Relaxed structures: Mn2N

Biaxial strain was applied to Mn2N in the (0001) plane. Positive strain is tensile. The atoms and the rest of the lattice relaxed, so that the only stress is the imposed one.

Mn2N (P63/mmc), relaxed in vdW-DF-cx (VASP):
{"group": "P6_3/mmc", "cell": {"a": 2.596, "c": 8.778}, "sites": [["Mn", "4f", "1/3", "2/3", 0.6089], ["N", "2c", "1/3", "2/3", 0.25]]}

Mn2N (P63/mmc), relaxed in OFR2 (VASP):
{"group": "P6_3/mmc", "cell": {"a": 2.601, "c": 8.772}, "sites": [["Mn", "4f", "1/3", "2/3", 0.6089], ["N", "2c", "1/3", "2/3", 0.25]]}

Mn2N (P63/mmc), relaxed in TPSS (VASP):
{"group": "P6_3/mmc", "cell": {"a": 2.609, "c": 8.822}, "sites": [["Mn", "4f", "1/3", "2/3", 0.6083], ["N", "2c", "1/3", "2/3", 0.25]]}

Mn2N (P63/mmc), relaxed in HSE12s (our DFT code):
{"group": "P6_3/mmc", "cell": {"a": 2.636, "c": 8.707}, "sites": [["Mn", "4f", "1/3", "2/3", 0.6131], ["N", "2c", "1/3", "2/3", 0.25]]}

Mn2N (P63/mmc), relaxed in vdW-DF (SIESTA):
{"group": "P6_3/mmc", "cell": {"a": 2.658, "c": 8.961}, "sites": [["Mn", "4f", "1/3", "2/3", 0.6092], ["N", "2c", "1/3", "2/3", 0.25]]}

Mn2N (P63/mmc), +1.2% biaxial strain in the (0001) plane, relaxed in r2SCAN (our DFT code):
{"group": "P6_3/mmc", "cell": {"a": 2.637, "c": 8.701}, "sites": [["Mn", "4f", "1/3", "2/3", 0.6093], ["N", "2c", "1/3", "2/3", 0.25]]}

Mn2N (P63/mmc), +1.2% biaxial strain in the (0001) plane, relaxed in PBEsol (our DFT code):
{"group": "P6_3/mmc", "cell": {"a": 2.619, "c": 8.703}, "sites": [["Mn", "4f", "1/3", "2/3", 0.6095], ["N", "2c", "1/3", "2/3", 0.25]]}

Mn2N (P63/mmc), +1.2% biaxial strain in the (0001) plane, relaxed in vdW-DF-cx (VASP):
{"group": "P6_3/mmc", "cell": {"a": 2.628, "c": 8.716}, "sites": [["Mn", "4f", "1/3", "2/3", 0.609], ["N", "2c", "1/3", "2/3", 0.25]]}

Mn2N (P63/mmc), +1.2% biaxial strain in the (0001) plane, relaxed in OFR2 (VASP):
{"group": "P6_3/mmc", "cell": {"a": 2.632, "c": 8.709}, "sites": [["Mn", "4f", "1/3", "2/3", 0.609], ["N", "2c", "1/3", "2/3", 0.25]]}

Mn2N (P63/mmc), +1.2% biaxial strain in the (0001) plane, relaxed in TPSS (VASP):
{"group": "P6_3/mmc", "cell": {"a": 2.64, "c": 8.757}, "sites": [["Mn", "4f", "1/3", "2/3", 0.6084], ["N", "2c", "1/3", "2/3", 0.25]]}

Mn2N (P63/mmc), +1.2% biaxial strain in the (0001) plane, relaxed in HSE06 (our DFT code):
{"group": "P6_3/mmc", "cell": {"a": 2.636, "c": 8.619}, "sites": [["Mn", "4f", "1/3", "2/3", 0.6107], ["N", "2c", "1/3", "2/3", 0.25]]}

Mn2N (P63/mmc), +1.2% biaxial strain in the (0001) plane, relaxed in HSE12s (our DFT code):
{"group": "P6_3/mmc", "cell": {"a": 2.667, "c": 8.688}, "sites": [["Mn", "4f", "1/3", "2/3", 0.6136], ["N", "2c", "1/3", "2/3", 0.25]]}

Mn2N (P63/mmc), +2.4% biaxial strain in the (0001) plane, relaxed in r2SCAN (our DFT code):
{"group": "P6_3/mmc", "cell": {"a": 2.669, "c": 8.648}, "sites": [["Mn", "4f", "1/3", "2/3", 0.6093], ["N", "2c", "1/3", "2/3", 0.25]]}

Mn2N (P63/mmc), +2.4% biaxial strain in the (0001) plane, relaxed in PBEsol (our DFT code):
{"group": "P6_3/mmc", "cell": {"a": 2.65, "c": 8.649}, "sites": [["Mn", "4f", "1/3", "2/3", 0.6095], ["N", "2c", "1/3", "2/3", 0.25]]}

Mn2N (P63/mmc), +2.4% biaxial strain in the (0001) plane, relaxed in vdW-DF-cx (VASP):
{"group": "P6_3/mmc", "cell": {"a": 2.659, "c": 8.661}, "sites": [["Mn", "4f", "1/3", "2/3", 0.609], ["N", "2c", "1/3", "2/3", 0.25]]}

Mn2N (P63/mmc), +2.4% biaxial strain in the (0001) plane, relaxed in OFR2 (VASP):
{"group": "P6_3/mmc", "cell": {"a": 2.663, "c": 8.656}, "sites": [["Mn", "4f", "1/3", "2/3", 0.609], ["N", "2c", "1/3", "2/3", 0.25]]}

Mn2N (P63/mmc), +2.4% biaxial strain in the (0001) plane, relaxed in TPSS (VASP):
{"group": "P6_3/mmc", "cell": {"a": 2.672, "c": 8.7}, "sites": [["Mn", "4f", "1/3", "2/3", 0.6085], ["N", "2c", "1/3", "2/3", 0.25]]}

Mn2N (P63/mmc), +2.4% biaxial strain in the (0001) plane, relaxed in HSE06 (our DFT code):
{"group": "P6_3/mmc", "cell": {"a": 2.667, "c": 8.567}, "sites": [["Mn", "4f", "1/3", "2/3", 0.6109], ["N", "2c", "1/3", "2/3", 0.25]]}

Mn2N (P63/mmc), +2.4% biaxial strain in the (0001) plane, relaxed in HSE12s (our DFT code):
{"group": "P6_3/mmc", "cell": {"a": 2.699, "c": 8.668}, "sites": [["Mn", "4f", "1/3", "2/3", 0.6141], ["N", "2c", "1/3", "2/3", 0.25]]}

Mn2N (P63/mmc), +3.6% biaxial strain in the (0001) plane, relaxed in r2SCAN (our DFT code):
{"group": "P6_3/mmc", "cell": {"a": 2.7, "c": 8.598}, "sites": [["Mn", "4f", "1/3", "2/3", 0.6094], ["N", "2c", "1/3", "2/3", 0.25]]}

Mn2N (P63/mmc), +3.6% biaxial strain in the (0001) plane, relaxed in PBEsol (our DFT code):
{"group": "P6_3/mmc", "cell": {"a": 2.682, "c": 8.598}, "sites": [["Mn", "4f", "1/3", "2/3", 0.6096], ["N", "2c", "1/3", "2/3", 0.25]]}

Mn2N (P63/mmc), +3.6% biaxial strain in the (0001) plane, relaxed in vdW-DF-cx (VASP):
{"group": "P6_3/mmc", "cell": {"a": 2.69, "c": 8.609}, "sites": [["Mn", "4f", "1/3", "2/3", 0.6091], ["N", "2c", "1/3", "2/3", 0.25]]}

Mn2N (P63/mmc), +3.6% biaxial strain in the (0001) plane, relaxed in OFR2 (VASP):
{"group": "P6_3/mmc", "cell": {"a": 2.695, "c": 8.606}, "sites": [["Mn", "4f", "1/3", "2/3", 0.6091], ["N", "2c", "1/3", "2/3", 0.25]]}

Mn2N (P63/mmc), +3.6% biaxial strain in the (0001) plane, relaxed in TPSS (VASP):
{"group": "P6_3/mmc", "cell": {"a": 2.703, "c": 8.648}, "sites": [["Mn", "4f", "1/3", "2/3", 0.6086], ["N", "2c", "1/3", "2/3", 0.25]]}

Mn2N (P63/mmc), +3.6% biaxial strain in the (0001) plane, relaxed in HSE06 (our DFT code):
{"group": "P6_3/mmc", "cell": {"a": 2.698, "c": 8.52}, "sites": [["Mn", "4f", "1/3", "2/3", 0.6112], ["N", "2c", "1/3", "2/3", 0.25]]}

Mn2N (P63/mmc), +3.6% biaxial strain in the (0001) plane, relaxed in HSE12s (our DFT code):
{"group": "P6_3/mmc", "cell": {"a": 2.731, "c": 8.649}, "sites": [["Mn", "4f", "1/3", "2/3", 0.6146], ["N", "2c", "1/3", "2/3", 0.25]]}

Mn2N (P63/mmc), +3.6% biaxial strain in the (0001) plane, relaxed in vdW-DF (SIESTA):
{"group": "P6_3/mmc", "cell": {"a": 2.754, "c": 8.796}, "sites": [["Mn", "4f", "1/3", "2/3", 0.6092], ["N", "2c", "1/3", "2/3", 0.25]]}

Mn2N (P63/mmc), +3.6% biaxial strain in the (0001) plane, other dimensions held, relaxed in r2SCAN (our DFT code):
{"group": "P6_3/mmc", "cell": {"a": 2.7, "c": 8.761}, "sites": [["Mn", "4f", "1/3", "2/3", 0.6101], ["N", "2c", "1/3", "2/3", 0.25]]}

Mn2N (P63/mmc), +3.6% biaxial strain in the (0001) plane, other dimensions held, relaxed in PBEsol (our DFT code):
{"group": "P6_3/mmc", "cell": {"a": 2.682, "c": 8.763}, "sites": [["Mn", "4f", "1/3", "2/3", 0.6103], ["N", "2c", "1/3", "2/3", 0.25]]}

Mn2N (P63/mmc), +3.6% biaxial strain in the (0001) plane, other dimensions held, relaxed in vdW-DF-cx (VASP):
{"group": "P6_3/mmc", "cell": {"a": 2.69, "c": 8.777}, "sites": [["Mn", "4f", "1/3", "2/3", 0.6098], ["N", "2c", "1/3", "2/3", 0.25]]}

Mn2N (P63/mmc), +3.6% biaxial strain in the (0001) plane, other dimensions held, relaxed in OFR2 (VASP):
{"group": "P6_3/mmc", "cell": {"a": 2.695, "c": 8.772}, "sites": [["Mn", "4f", "1/3", "2/3", 0.6099], ["N", "2c", "1/3", "2/3", 0.25]]}

Mn2N (P63/mmc), +3.6% biaxial strain in the (0001) plane, other dimensions held, relaxed in TPSS (VASP):
{"group": "P6_3/mmc", "cell": {"a": 2.703, "c": 8.822}, "sites": [["Mn", "4f", "1/3", "2/3", 0.6094], ["N", "2c", "1/3", "2/3", 0.25]]}

Mn2N (P63/mmc), +3.6% biaxial strain in the (0001) plane, other dimensions held, relaxed in HSE06 (our DFT code):
{"group": "P6_3/mmc", "cell": {"a": 2.698, "c": 8.659}, "sites": [["Mn", "4f", "1/3", "2/3", 0.612], ["N", "2c", "1/3", "2/3", 0.25]]}

Mn2N (P63/mmc), +3.6% biaxial strain in the (0001) plane, other dimensions held, relaxed in HSE12s (our DFT code):
{"group": "P6_3/mmc", "cell": {"a": 2.731, "c": 8.708}, "sites": [["Mn", "4f", "1/3", "2/3", 0.6151], ["N", "2c", "1/3", "2/3", 0.25]]}
